Relaxed structures: Si2AsP

Sheets with different numbers of layers were taken from layered Si2AsP, stacked as in the bulk. Each sheet stands free in vacuum, and its atoms and in-plane lattice relaxed.

A sheet of Si2AsP (Cm), 1 layer, relaxed in PBE+D3(BJ) (GPAW):
12
Lattice="10.5095 -0.0103 0 -0.6093 3.5368 0 0 0 17.7512" pbc="T T F"
As 7.746 1.334 6.49
As 0.857 0.148 7.175
P 4.294 2.561 7.336
Si 6.493 2.94 7.712
Si 9.674 1.667 7.854
Si 4.257 0.733 8.726
Si 2.023 0.349 9.279
Si 6.555 2.95 10.05
Si 9.654 1.663 10.195
P 1.33 2.05 10.655
As 5.497 0.947 10.785
P 8.436 3.274 11.265

A sheet of Si2AsP (Cm), 2 layers, relaxed in PBE+D3(BJ) (GPAW):
24
Lattice="10.5366 -0.0112 0 -0.6112 3.5476 0 0 0 24.3574" pbc="T T F"
As 7.753 1.336 6.463
As 0.839 0.145 7.174
P 4.283 2.564 7.312
Si 6.49 2.945 7.674
Si 9.678 1.667 7.838
Si 4.246 0.732 8.698
Si 2.012 0.347 9.278
Si 6.582 2.96 10.004
Si 9.651 1.663 10.177
P 1.297 2.05 10.644
As 5.53 0.953 10.726
P 8.44 3.281 11.245
As 3.547 2.438 13.136
As 7.166 1.235 13.824
P 0.702 0.121 13.952
Si 2.898 0.499 14.343
Si 5.476 2.77 14.497
Si 0.049 1.835 15.338
Si 8.354 1.439 15.917
Si 2.964 0.511 16.675
Si 5.471 2.769 16.831
P 7.659 3.146 17.29
As 1.293 2.049 17.398
P 4.851 0.836 17.885
